Relaxed structures: RbCa2Cl5

Hydrostatic pressure was applied to RbCa2Cl5. The atoms and the lattice relaxed at each pressure.

RbCa2Cl5 (Immm), relaxed in r2SCAN (our DFT code):
{"group": "Immm", "cell": {"a": 4.23, "b": 7.005, "c": 14.673}, "sites": [["Ca", "4j", 0, 0.5, 0.1839], ["Cl", "2d", 0, 0.5, 0], ["Cl", "8l", 0, 0.2597, 0.3425], ["Rb", "2a", 0, 0, 0]]}

RbCa2Cl5 (Immm), relaxed in SCAN+rVV10 (VASP):
{"group": "Immm", "cell": {"a": 4.178, "b": 6.965, "c": 14.56}, "sites": [["Ca", "4j", 0, 0.5, 0.184], ["Cl", "2d", 0, 0.5, 0], ["Cl", "8l", 0, 0.2616, 0.3436], ["Rb", "2a", 0, 0, 0]]}

RbCa2Cl5 (Immm), relaxed in r2SCAN+D3(BJ) (our DFT code):
{"group": "Immm", "cell": {"a": 4.188, "b": 6.969, "c": 14.561}, "sites": [["Ca", "4j", 0, 0.5, 0.1843], ["Cl", "2d", 0, 0.5, 0], ["Cl", "8l", 0, 0.2608, 0.3434], ["Rb", "2a", 0, 0, 0]]}

RbCa2Cl5 (Immm), relaxed in LDA (CP2K):
{"group": "Immm", "cell": {"a": 4.109, "b": 6.839, "c": 14.252}, "sites": [["Ca", "4j", 0, 0.5, 0.1847], ["Cl", "2d", 0, 0.5, 0], ["Cl", "8l", 0, 0.2625, 0.3446], ["Rb", "2a", 0, 0, 0]]}

RbCa2Cl5 (Immm), at 1.5 GPa, relaxed in r2SCAN (our DFT code):
{"group": "Immm", "cell": {"a": 4.143, "b": 6.931, "c": 14.431}, "sites": [["Ca", "4j", 0, 0.5, 0.1848], ["Cl", "2d", 0, 0.5, 0], ["Cl", "8l", 0, 0.2618, 0.3444], ["Rb", "2a", 0, 0, 0]]}

RbCa2Cl5 (Immm), at 1.5 GPa, relaxed in PBEsol (our DFT code):
{"group": "Immm", "cell": {"a": 4.107, "b": 6.846, "c": 14.256}, "sites": [["Ca", "4j", 0, 0.5, 0.1853], ["Cl", "2d", 0, 0.5, 0], ["Cl", "8l", 0, 0.262, 0.3448], ["Rb", "2a", 0, 0, 0]]}

RbCa2Cl5 (Immm), at 1.5 GPa, relaxed in SCAN+rVV10 (VASP):
{"group": "Immm", "cell": {"a": 4.095, "b": 6.9, "c": 14.343}, "sites": [["Ca", "4j", 0, 0.5, 0.185], ["Cl", "2d", 0, 0.5, 0], ["Cl", "8l", 0, 0.2634, 0.3454], ["Rb", "2a", 0, 0, 0]]}

RbCa2Cl5 (Immm), at 1.5 GPa, relaxed in r2SCAN+D3(BJ) (our DFT code):
{"group": "Immm", "cell": {"a": 4.106, "b": 6.901, "c": 14.334}, "sites": [["Ca", "4j", 0, 0.5, 0.1851], ["Cl", "2d", 0, 0.5, 0], ["Cl", "8l", 0, 0.2627, 0.3452], ["Rb", "2a", 0, 0, 0]]}

RbCa2Cl5 (Immm), at 1.5 GPa, relaxed in LDA (CP2K):
{"group": "Immm", "cell": {"a": 4.033, "b": 6.783, "c": 14.049}, "sites": [["Ca", "4j", 0, 0.5, 0.1856], ["Cl", "2d", 0, 0.5, 0], ["Cl", "8l", 0, 0.2642, 0.3465], ["Rb", "2a", 0, 0, 0]]}

RbCa2Cl5 (Immm), at 3 GPa, relaxed in r2SCAN (our DFT code):
{"group": "Immm", "cell": {"a": 4.071, "b": 6.873, "c": 14.237}, "sites": [["Ca", "4j", 0, 0.5, 0.1855], ["Cl", "2d", 0, 0.5, 0], ["Cl", "8l", 0, 0.2633, 0.346], ["Rb", "2a", 0, 0, 0]]}

RbCa2Cl5 (Immm), at 3 GPa, relaxed in PBEsol (our DFT code):
{"group": "Immm", "cell": {"a": 4.032, "b": 6.789, "c": 14.061}, "sites": [["Ca", "4j", 0, 0.5, 0.1861], ["Cl", "2d", 0, 0.5, 0], ["Cl", "8l", 0, 0.2636, 0.3466], ["Rb", "2a", 0, 0, 0]]}

RbCa2Cl5 (Immm), at 3 GPa, relaxed in SCAN+rVV10 (VASP):
{"group": "Immm", "cell": {"a": 4.033, "b": 6.846, "c": 14.16}, "sites": [["Ca", "4j", 0, 0.5, 0.1858], ["Cl", "2d", 0, 0.5, 0], ["Cl", "8l", 0, 0.2646, 0.3469], ["Rb", "2a", 0, 0, 0]]}

RbCa2Cl5 (Immm), at 3 GPa, relaxed in r2SCAN+D3(BJ) (our DFT code):
{"group": "Immm", "cell": {"a": 4.037, "b": 6.845, "c": 14.149}, "sites": [["Ca", "4j", 0, 0.5, 0.1859], ["Cl", "2d", 0, 0.5, 0], ["Cl", "8l", 0, 0.2641, 0.3467], ["Rb", "2a", 0, 0, 0]]}

RbCa2Cl5 (Immm), at 3 GPa, relaxed in LDA (CP2K):
{"group": "Immm", "cell": {"a": 3.969, "b": 6.735, "c": 13.884}, "sites": [["Ca", "4j", 0, 0.5, 0.1864], ["Cl", "2d", 0, 0.5, 0], ["Cl", "8l", 0, 0.2654, 0.348], ["Rb", "2a", 0, 0, 0]]}

RbCa2Cl5 (Immm), at 4.5 GPa, relaxed in r2SCAN (our DFT code):
{"group": "Immm", "cell": {"a": 4.01, "b": 6.824, "c": 14.075}, "sites": [["Ca", "4j", 0, 0.5, 0.1863], ["Cl", "2d", 0, 0.5, 0], ["Cl", "8l", 0, 0.2646, 0.3473], ["Rb", "2a", 0, 0, 0]]}

RbCa2Cl5 (Immm), at 4.5 GPa, relaxed in PBEsol (our DFT code):
{"group": "Immm", "cell": {"a": 3.969, "b": 6.741, "c": 13.898}, "sites": [["Ca", "4j", 0, 0.5, 0.1869], ["Cl", "2d", 0, 0.5, 0], ["Cl", "8l", 0, 0.2648, 0.348], ["Rb", "2a", 0, 0, 0]]}

RbCa2Cl5 (Immm), at 4.5 GPa, relaxed in SCAN+rVV10 (VASP):
{"group": "Immm", "cell": {"a": 3.98, "b": 6.8, "c": 13.997}, "sites": [["Ca", "4j", 0, 0.5, 0.1866], ["Cl", "2d", 0, 0.5, 0], ["Cl", "8l", 0, 0.2653, 0.3481], ["Rb", "2a", 0, 0, 0]]}

RbCa2Cl5 (Immm), at 4.5 GPa, relaxed in r2SCAN+D3(BJ) (our DFT code):
{"group": "Immm", "cell": {"a": 3.977, "b": 6.798, "c": 13.995}, "sites": [["Ca", "4j", 0, 0.5, 0.1866], ["Cl", "2d", 0, 0.5, 0], ["Cl", "8l", 0, 0.2652, 0.3479], ["Rb", "2a", 0, 0, 0]]}

RbCa2Cl5 (Immm), at 4.5 GPa, relaxed in LDA (CP2K):
{"group": "Immm", "cell": {"a": 3.914, "b": 6.695, "c": 13.743}, "sites": [["Ca", "4j", 0, 0.5, 0.1871], ["Cl", "2d", 0, 0.5, 0], ["Cl", "8l", 0, 0.2664, 0.3492], ["Rb", "2a", 0, 0, 0]]}

RbCa2Cl5 (Immm), at 6 GPa, relaxed in r2SCAN (our DFT code):
{"group": "Immm", "cell": {"a": 3.955, "b": 6.781, "c": 13.936}, "sites": [["Ca", "4j", 0, 0.5, 0.1869], ["Cl", "2d", 0, 0.5, 0], ["Cl", "8l", 0, 0.2655, 0.3484], ["Rb", "2a", 0, 0, 0]]}

RbCa2Cl5 (Immm), at 6 GPa, relaxed in PBEsol (our DFT code):
{"group": "Immm", "cell": {"a": 3.914, "b": 6.7, "c": 13.759}, "sites": [["Ca", "4j", 0, 0.5, 0.1876], ["Cl", "2d", 0, 0.5, 0], ["Cl", "8l", 0, 0.2658, 0.3492], ["Rb", "2a", 0, 0, 0]]}

RbCa2Cl5 (Immm), at 6 GPa, relaxed in SCAN+rVV10 (VASP):
{"group": "Immm", "cell": {"a": 3.926, "b": 6.764, "c": 13.864}, "sites": [["Ca", "4j", 0, 0.5, 0.1874], ["Cl", "2d", 0, 0.5, 0], ["Cl", "8l", 0, 0.2663, 0.3493], ["Rb", "2a", 0, 0, 0]]}

RbCa2Cl5 (Immm), at 6 GPa, relaxed in r2SCAN+D3(BJ) (our DFT code):
{"group": "Immm", "cell": {"a": 3.925, "b": 6.758, "c": 13.863}, "sites": [["Ca", "4j", 0, 0.5, 0.1873], ["Cl", "2d", 0, 0.5, 0], ["Cl", "8l", 0, 0.2661, 0.349], ["Rb", "2a", 0, 0, 0]]}

RbCa2Cl5 (Immm), at 6 GPa, relaxed in LDA (CP2K):
{"group": "Immm", "cell": {"a": 3.864, "b": 6.66, "c": 13.625}, "sites": [["Ca", "4j", 0, 0.5, 0.1877], ["Cl", "2d", 0, 0.5, 0], ["Cl", "8l", 0, 0.2672, 0.3503], ["Rb", "2a", 0, 0, 0]]}
